Relaxed structures: In3BiTe4

One point defect at a time was put into In3BiTe4: In vacancy (site 2 of 2); In-on-Te antisite (next to 2 Bi and 4 In); Bi-on-Te antisite (next to 1 Bi and 5 In). The perfect cell has 32 atoms. Its lattice was held, and the atoms relaxed.

A neutral In vacancy (site 2 of 2) in In3BiTe4 (I4/mmm), 32-atom cell, relaxed in r2SCAN:
{"group": "I-42m", "cell": {"a": 8.919, "c": 25.491}, "sites": [["Bi", "8i", 0.2496, 0.2496, 0.6221], ["In", "2a", 0, 0, 0], ["In", "4c", 0, 0.5, 0], ["In", "4d", 0, 0.5, 0.25], ["In", "4e", 0, 0, 0.2545], ["In", "8i", 0.2489, 0.2489, 0.3747], ["Te", "4e", 0, 0, 0.1238], ["Te", "4e", 0, 0, 0.3753], ["Te", "8h", 0, 0.5, 0.1254], ["Te", "8i", 0.24, 0.24, 0.9999], ["Te", "8i", 0.2498, 0.2498, 0.2494]]}

A neutral In vacancy (site 2 of 2) in In3BiTe4 (I4/mmm), 32-atom cell, relaxed in PBEsol:
{"group": "I-42m", "cell": {"a": 8.821, "c": 25.127}, "sites": [["Bi", "8i", 0.2496, 0.2496, 0.6225], ["In", "2a", 0, 0, 0], ["In", "4c", 0, 0.5, 0], ["In", "4d", 0, 0.5, 0.25], ["In", "4e", 0, 0, 0.2541], ["In", "8i", 0.249, 0.249, 0.3748], ["Te", "4e", 0, 0, 0.1247], ["Te", "4e", 0, 0, 0.3757], ["Te", "8h", 0, 0.5, 0.1255], ["Te", "8i", 0.2415, 0.2415, 0.999], ["Te", "8i", 0.2499, 0.2499, 0.2499]]}

A neutral In-on-Te antisite (next to 2 Bi and 4 In) in In3BiTe4 (I4/mmm), 32-atom cell, relaxed in r2SCAN:
{"group": "Fmmm", "cell": {"a": 12.613, "b": 12.613, "c": 25.491}, "sites": [["Bi", "8d", 0.25, 0, 0.25], ["Bi", "8h", 0, 0.245, 0.5], ["In", "4b", 0, 0, 0.5], ["In", "8c", 0, 0.25, 0.25], ["In", "8g", 0.2447, 0, 0.5], ["In", "8i", 0, 0, 0.1251], ["In", "8i", 0, 0, 0.3791], ["In", "16j", 0.25, 0.25, 0.1247], ["Te", "4a", 0, 0, 0], ["Te", "8e", 0.25, 0.25, 0], ["Te", "8f", 0.25, 0.25, 0.25], ["Te", "8i", 0, 0, 0.255], ["Te", "16m", 0, 0.2475, 0.1246], ["Te", "16n", 0.2464, 0, 0.1261]]}

A neutral In-on-Te antisite (next to 2 Bi and 4 In) in In3BiTe4 (I4/mmm), 32-atom cell, relaxed in PBEsol:
{"group": "Fmmm", "cell": {"a": 12.475, "b": 12.475, "c": 25.127}, "sites": [["Bi", "8d", 0.25, 0, 0.25], ["Bi", "8h", 0, 0.2456, 0.5], ["In", "4b", 0, 0, 0.5], ["In", "8c", 0, 0.25, 0.25], ["In", "8g", 0.2451, 0, 0.5], ["In", "8i", 0, 0, 0.1259], ["In", "8i", 0, 0, 0.3793], ["In", "16j", 0.25, 0.25, 0.1248], ["Te", "4a", 0, 0, 0], ["Te", "8e", 0.25, 0.25, 0], ["Te", "8f", 0.25, 0.25, 0.25], ["Te", "8i", 0, 0, 0.2547], ["Te", "16m", 0, 0.248, 0.1253], ["Te", "16n", 0.2471, 0, 0.1254]]}

A neutral Bi-on-Te antisite (next to 1 Bi and 5 In) in In3BiTe4 (I4/mmm), 32-atom cell, relaxed in r2SCAN:
{"group": "I4mm", "cell": {"a": 8.919, "c": 25.491}, "sites": [["Bi", "2a", 0, 0, 0.0047], ["Bi", "2a", 0, 0, 0.1269], ["Bi", "2a", 0, 0, 0.5003], ["Bi", "4b", 0, 0.5, 0.2498], ["In", "2a", 0, 0, 0.2523], ["In", "2a", 0, 0, 0.7521], ["In", "4b", 0, 0.5, 0.4995], ["In", "8c", 0.2482, 0.2482, 0.1252], ["In", "8c", 0.2488, 0.2488, 0.8751], ["Te", "2a", 0, 0, 0.374], ["Te", "2a", 0, 0, 0.6249], ["Te", "2a", 0, 0, 0.8727], ["Te", "4b", 0, 0.5, 0.124], ["Te", "4b", 0, 0.5, 0.374], ["Te", "8c", 0.2483, 0.2483, 0.7501], ["Te", "8c", 0.2497, 0.2497, 0.499]]}

A neutral Bi-on-Te antisite (next to 1 Bi and 5 In) in In3BiTe4 (I4/mmm), 32-atom cell, relaxed in PBEsol:
{"group": "I4mm", "cell": {"a": 8.821, "c": 25.127}, "sites": [["Bi", "2a", 0, 0, 0.0034], ["Bi", "2a", 0, 0, 0.1276], ["Bi", "2a", 0, 0, 0.5], ["Bi", "4b", 0, 0.5, 0.2498], ["In", "2a", 0, 0, 0.252], ["In", "2a", 0, 0, 0.7517], ["In", "4b", 0, 0.5, 0.4995], ["In", "8c", 0.2486, 0.2486, 0.125], ["In", "8c", 0.249, 0.249, 0.875], ["Te", "2a", 0, 0, 0.3737], ["Te", "2a", 0, 0, 0.6257], ["Te", "2a", 0, 0, 0.8731], ["Te", "4b", 0, 0.5, 0.1236], ["Te", "4b", 0, 0.5, 0.3748], ["Te", "8c", 0.2486, 0.2486, 0.7502], ["Te", "8c", 0.2497, 0.2497, 0.4992]]}
